Relaxed structures: Nb3Co8Al

In Nb3Co8Al, every Nb atom was replaced by Mo, Ta or W. Each began in the structure of Nb3Co8Al, and the atoms and the lattice relaxed within its symmetry.

Nb3Co8Al (R3m), spin-polarized, relaxed in PBE:
{"group": "R3m", "cell": {"a": 4.731, "c": 23.178}, "sites": [["Al", "3a", 0, 0, 0.1278], ["Co", "3a", 0, 0, 0.3123], ["Co", "3a", 0, 0, 0.8117], ["Co", "9b", 0.1669, 0.3339, 0.8962], ["Co", "9b", 0.1682, 0.3364, 0.3956], ["Nb", "3a", 0, 0, 0.004], ["Nb", "3a", 0, 0, 0.4967], ["Nb", "3a", 0, 0, 0.622]]}

W3Co8Al (R3m), held on the lattice of Nb3Co8Al, spin-polarized, relaxed in PBE:
{"group": "R3m", "cell": {"a": 4.731, "c": 23.178}, "sites": [["Al", "3a", 0, 0, 0.8746], ["Co", "3a", 0, 0, 0.1881], ["Co", "3a", 0, 0, 0.6872], ["Co", "9b", 0.0011, 0.5005, 0.4377], ["Co", "9b", 0.1668, 0.3335, 0.2706], ["W", "3a", 0, 0, 0.0055], ["W", "3a", 0, 0, 0.3748], ["W", "3a", 0, 0, 0.495]]}
